Relaxed structures: CaAg2GeSi

Films of CaAg2GeSi with (100) faces were cut to different thicknesses. Each has the bulk's composition, and bare surfaces. The in-plane lattice was held at the bulk's, and all atoms relaxed.

CaAg2GeSi (I4mm), relaxed in PBEsol (our DFT code):
{"group": "I4mm", "cell": {"a": 4.251, "c": 10.595}, "sites": [["Ag", "4b", 0, 0.5, 0.245], ["Ca", "2a", 0, 0, 0.9995], ["Ge", "2a", 0, 0, 0.3921], ["Si", "2a", 0, 0, 0.613]]}

The (100) surface of CaAg2GeSi (I4mm), 4.3 Å film, relaxed in PBEsol (our DFT code):
10
Lattice="10.5939 0 0 0 4.2518 0 0 0 15.1258" pbc="T T F"
Ge 0.918 2.126 6.001
Ag 2.386 0 6.085
Ca 5.765 2.126 6.829
Si 9.301 2.126 6.903
Ag 8.172 0 7.294
Ag 2.875 2.126 7.832
Si 4.004 0 8.223
Ca 0.468 0 8.297
Ag 7.683 2.126 9.041
Ge 6.215 0 9.125

The (100) surface of CaAg2GeSi (I4mm), 6.4 Å film, relaxed in PBEsol (our DFT code):
15
Lattice="10.5939 0 0 0 4.2518 0 0 0 17.2516" pbc="T T F"
Ge 1.165 2.126 6.196
Si 9.423 2.126 6.374
Ag 2.496 0 6.649
Ag 8.178 0 6.62
Ca 5.289 2.126 6.774
Ca 0.024 0 8.626
Si 4.044 0 8.626
Ge 6.477 0 8.626
Ag 2.613 2.126 8.626
Ag 8.065 2.126 8.626
Ca 5.289 2.126 10.477
Ag 2.496 0 10.603
Ag 8.178 0 10.631
Si 9.423 2.126 10.878
Ge 1.165 2.126 11.056

The (100) surface of CaAg2GeSi (I4mm), 6.4 Å film, relaxed in r2SCAN (VASP):
15
Lattice="10.7224 0 0 0 4.2838 0 0 0 17.2516" pbc="T T F"
Ge 1.151 2.142 6.203
Si 9.55 2.142 6.355
Ag 2.508 0 6.647
Ag 8.292 0 6.612
Ca 5.364 2.142 6.768
Ca 0.021 0 8.626
Si 4.108 0 8.626
Ge 6.541 0 8.626
Ag 2.667 2.142 8.626
Ag 8.161 2.142 8.626
Ca 5.364 2.142 10.484
Ag 2.508 0 10.605
Ag 8.292 0 10.64
Si 9.55 2.142 10.897
Ge 1.151 2.142 11.049

The (100) surface of CaAg2GeSi (I4mm), 8.5 Å film, relaxed in PBEsol (our DFT code):
20
Lattice="10.5939 0 0 0 4.2518 0 0 0 19.3773" pbc="T T F"
Ge 1.272 2.126 6.219
Si 9.554 2.126 6.482
Ag 8.278 0 6.598
Ag 2.545 0 6.677
Ca 5.072 2.126 6.771
Ge 6.392 0 8.446
Ag 7.989 2.126 8.538
Ca 0.053 0 8.69
Si 4.024 0 8.674
Ag 2.605 2.126 8.767
Ag 7.902 0 10.61
Ca 5.35 2.126 10.687
Si 9.321 2.126 10.703
Ag 2.692 0 10.839
Ge 1.095 2.126 10.931
Ca 10.369 0 12.606
Ag 7.842 2.126 12.7
Ag 2.981 2.126 12.779
Si 4.257 0 12.895
Ge 6.569 0 13.158

The (100) surface of CaAg2GeSi (I4mm), 8.5 Å film, relaxed in r2SCAN (VASP):
20
Lattice="10.7224 0 0 0 4.2838 0 0 0 19.3773" pbc="T T F"
Ge 1.277 2.142 6.212
Si 9.707 2.142 6.452
Ag 8.412 0 6.573
Ag 2.556 0 6.688
Ca 5.088 2.142 6.756
Ge 6.445 0 8.408
Ag 8.087 2.142 8.503
Ca 0.065 0 8.689
Si 4.082 0 8.679
Ag 2.647 2.142 8.812
Ag 8.008 0 10.566
Ca 5.426 2.142 10.689
Si 9.443 2.142 10.698
Ag 2.726 0 10.875
Ge 1.084 2.142 10.969
Ca 10.449 0 12.621
Ag 7.917 2.142 12.689
Ag 3.051 2.142 12.804
Si 4.345 0 12.925
Ge 6.638 0 13.165
